Relaxed structures: Pd3In

In Pd3In, one In atom in 8 was replaced by Fe or Bi. All runs used one cell of 32 atoms, in which the atoms and the lattice relaxed.

Fe substituting for In in Pd3In (Pm-3m), 1 in 8, spin-polarized, relaxed in r2SCAN:
{"group": "Pm-3m", "cell": {"a": 7.964}, "sites": [["Fe", "1a", 0, 0, 0], ["In", "1b", 0.5, 0.5, 0.5], ["In", "3c", 0, 0.5, 0.5], ["In", "3d", 0, 0, 0.5], ["Pd", "12i", 0, 0.2456, 0.2456], ["Pd", "12j", 0.2489, 0.2489, 0.5]]}

Fe substituting for In in Pd3In (Pm-3m), 1 in 8, spin-polarized, relaxed in PBEsol:
{"group": "Pm-3m", "cell": {"a": 7.905}, "sites": [["Fe", "1a", 0, 0, 0], ["In", "1b", 0.5, 0.5, 0.5], ["In", "3c", 0, 0.5, 0.5], ["In", "3d", 0, 0, 0.5], ["Pd", "12i", 0, 0.2453, 0.2453], ["Pd", "12j", 0.2488, 0.2488, 0.5]]}

Bi substituting for In in Pd3In (Pm-3m), 1 in 8, relaxed in r2SCAN:
{"group": "Pm-3m", "cell": {"a": 8.021}, "sites": [["Bi", "1a", 0, 0, 0], ["In", "1b", 0.5, 0.5, 0.5], ["In", "3c", 0, 0.5, 0.5], ["In", "3d", 0, 0, 0.5], ["Pd", "12i", 0, 0.2524, 0.2524], ["Pd", "12j", 0.2504, 0.2504, 0.5]]}

Bi substituting for In in Pd3In (Pm-3m), 1 in 8, relaxed in PBEsol:
{"group": "Pm-3m", "cell": {"a": 7.962}, "sites": [["Bi", "1a", 0, 0, 0], ["In", "1b", 0.5, 0.5, 0.5], ["In", "3c", 0, 0.5, 0.5], ["In", "3d", 0, 0, 0.5], ["Pd", "12i", 0, 0.2523, 0.2523], ["Pd", "12j", 0.2503, 0.2503, 0.5]]}
